Relaxed structures: Sc6PtSe2

In Sc6PtSe2, a fraction x of the Se atoms was replaced by S. Every composition used one cell of 9 atoms with 2 of these sites, and the atoms and the lattice relaxed.

Sc6PtSe2 (P-62m), relaxed in PBEsol (our DFT code):
{"group": "P-62m", "cell": {"a": 7.456, "c": 3.648}, "sites": [["Pt", "1a", 0, 0, 0], ["Sc", "3f", 0, 0.5979, 0], ["Sc", "3g", 0, 0.2579, 0.5], ["Se", "2d", "1/3", "2/3", 0.5]]}

Sc6PtSe2 (P-62m), relaxed in LDA (VASP):
{"group": "P-62m", "cell": {"a": 7.382, "c": 3.604}, "sites": [["Pt", "1a", 0, 0, 0], ["Sc", "3f", 0, 0.597, 0], ["Sc", "3g", 0, 0.259, 0.5], ["Se", "2d", "1/3", "2/3", 0.5]]}

Sc6PtSe2 (P-62m), relaxed in MS0 (VASP):
{"group": "P-62m", "cell": {"a": 7.569, "c": 3.709}, "sites": [["Pt", "1a", 0, 0, 0], ["Sc", "3f", 0, 0.601, 0], ["Sc", "3g", 0, 0.2559, 0.5], ["Se", "2d", "1/3", "2/3", 0.5]]}

Sc6PtSe2 (P-62m), relaxed in HSE06 (our DFT code):
{"group": "P-62m", "cell": {"a": 7.538, "c": 3.699}, "sites": [["Pt", "1a", 0, 0, 0], ["Sc", "3f", 0, 0.6025, 0], ["Sc", "3g", 0, 0.2569, 0.5], ["Se", "2d", "1/3", "2/3", 0.5]]}

Sc6PtSe2 (P-62m), relaxed in HSEsol (our DFT code):
{"group": "P-62m", "cell": {"a": 7.466, "c": 3.658}, "sites": [["Pt", "1a", 0, 0, 0], ["Sc", "3f", 0, 0.6015, 0], ["Sc", "3g", 0, 0.2577, 0.5], ["Se", "2d", "1/3", "2/3", 0.5]]}

Sc6PtSeS (P-6), relaxed in LDA (VASP):
{"group": "P-6", "cell": {"a": 7.297, "c": 3.58}, "sites": [["Pt", "1a", 0, 0, 0], ["S", "1f", "2/3", "1/3", 0.5], ["Sc", "3j", 0.4103, 0.4003, 0], ["Sc", "3k", 0.2644, 0.0037, 0.5], ["Se", "1d", "1/3", "2/3", 0.5]]}

Sc6PtSeS (P-6), relaxed in r2SCAN (our DFT code):
{"group": "P-6", "cell": {"a": 7.432, "c": 3.692}, "sites": [["Pt", "1a", 0, 0, 0], ["S", "1f", "2/3", "1/3", 0.5], ["Sc", "3j", 0.4067, 0.3965, 0], ["Sc", "3k", 0.261, 0.0029, 0.5], ["Se", "1d", "1/3", "2/3", 0.5]]}

Sc6PtSeS (P-6), relaxed in MS0 (VASP):
{"group": "P-6", "cell": {"a": 7.474, "c": 3.696}, "sites": [["Pt", "1a", 0, 0, 0], ["S", "1f", "2/3", "1/3", 0.5], ["Sc", "3j", 0.4064, 0.3971, 0], ["Sc", "3k", 0.2599, 0.0016, 0.5], ["Se", "1d", "1/3", "2/3", 0.5]]}

Sc6PtSeS (P-6), relaxed in HSE06 (our DFT code):
{"group": "P-6", "cell": {"a": 7.447, "c": 3.687}, "sites": [["Pt", "1a", 0, 0, 0], ["S", "1f", "2/3", "1/3", 0.5], ["Sc", "3j", 0.4046, 0.3943, 0], ["Sc", "3k", 0.2615, 0.0024, 0.5], ["Se", "1d", "1/3", "2/3", 0.5]]}

Sc6PtSeS (P-6), relaxed in HSEsol (our DFT code):
{"group": "P-6", "cell": {"a": 7.377, "c": 3.644}, "sites": [["Pt", "1a", 0, 0, 0], ["S", "1f", "2/3", "1/3", 0.5], ["Sc", "3j", 0.4057, 0.3953, 0], ["Sc", "3k", 0.2622, 0.0025, 0.5], ["Se", "1d", "1/3", "2/3", 0.5]]}

Sc6PtS2 (P-62m), relaxed in PBEsol (our DFT code):
{"group": "P-62m", "cell": {"a": 7.264, "c": 3.618}, "sites": [["Pt", "1a", 0, 0, 0], ["S", "2d", "1/3", "2/3", 0.5], ["Sc", "3f", 0, 0.5943, 0], ["Sc", "3g", 0, 0.2651, 0.5]]}

Sc6PtS2 (P-62m), relaxed in LDA (VASP):
{"group": "P-62m", "cell": {"a": 7.199, "c": 3.566}, "sites": [["Pt", "1a", 0, 0, 0], ["S", "2d", "1/3", "2/3", 0.5], ["Sc", "3f", 0, 0.5931, 0], ["Sc", "3g", 0, 0.2663, 0.5]]}

Sc6PtS2 (P-62m), relaxed in MS0 (VASP):
{"group": "P-62m", "cell": {"a": 7.381, "c": 3.696}, "sites": [["Pt", "1a", 0, 0, 0], ["S", "2d", "1/3", "2/3", 0.5], ["Sc", "3f", 0, 0.5988, 0], ["Sc", "3g", 0, 0.2617, 0.5]]}

Sc6PtS2 (P-62m), relaxed in HSE06 (our DFT code):
{"group": "P-62m", "cell": {"a": 7.348, "c": 3.677}, "sites": [["Pt", "1a", 0, 0, 0], ["S", "2d", "1/3", "2/3", 0.5], ["Sc", "3f", 0, 0.5997, 0], ["Sc", "3g", 0, 0.2641, 0.5]]}

Sc6PtS2 (P-62m), relaxed in HSEsol (our DFT code):
{"group": "P-62m", "cell": {"a": 7.279, "c": 3.636}, "sites": [["Pt", "1a", 0, 0, 0], ["S", "2d", "1/3", "2/3", 0.5], ["Sc", "3f", 0, 0.5984, 0], ["Sc", "3g", 0, 0.2647, 0.5]]}
